Relaxed structures: ZnSnO3

The amount of N in ZnSnO3 was varied, by putting it in place of one O atom (next to 2 Sn and 1 Zn) in cells of 20 and 10 atoms. In each cell the atoms and the lattice relaxed.

N substituting for O (next to 2 Sn and 1 Zn) in ZnSnO3 (C2/m), 8.33% N, spin-polarized, relaxed in PBEsol (VASP):
20
Lattice="0.0006 -6.4951 -0.0005 6.4375 1.6232 0.0116 -1.4403 -3.247 5.9191" pbc="T T T"
O 2.004 -3.249 0.63
N 1.963 0.002 0.56
Zn 5.04 -4.873 1.288
Zn 5.051 -1.622 1.278
O 6.026 -3.25 1.534
O 6.031 0.002 1.541
Sn 1.565 -4.864 1.819
Sn 1.571 -1.631 1.814
O 3.551 -4.874 2.647
O 3.558 -1.621 2.644
O 1.452 -6.498 3.336
O 1.458 -3.245 3.282
Sn 3.42 -6.497 4.132
Sn 3.446 -3.247 4.114
O -1.046 -8.119 4.377
O -1.024 -4.871 4.367
Zn -0.033 -3.242 4.631
Zn -0.052 -6.5 4.678
O 2.996 -8.133 5.316
O 2.998 -4.858 5.315

N substituting for O (next to 2 Sn and 1 Zn) in ZnSnO3 (C2/m), 16.7% N, spin-polarized, relaxed in PBEsol (VASP):
10
Lattice="0 3.2603 0 -1.4013 0 5.9496 6.4306 -1.6302 0.0521" pbc="T T T"
N 1.944 0 0.591
Zn 5.063 1.63 1.316
O 6.035 0 1.591
Sn 1.594 1.63 1.852
O 3.58 1.63 2.695
O 1.476 0 3.356
Sn 3.45 0 4.17
O -1.01 1.63 4.359
Zn -0.021 0 4.698
O 3.035 1.63 5.379
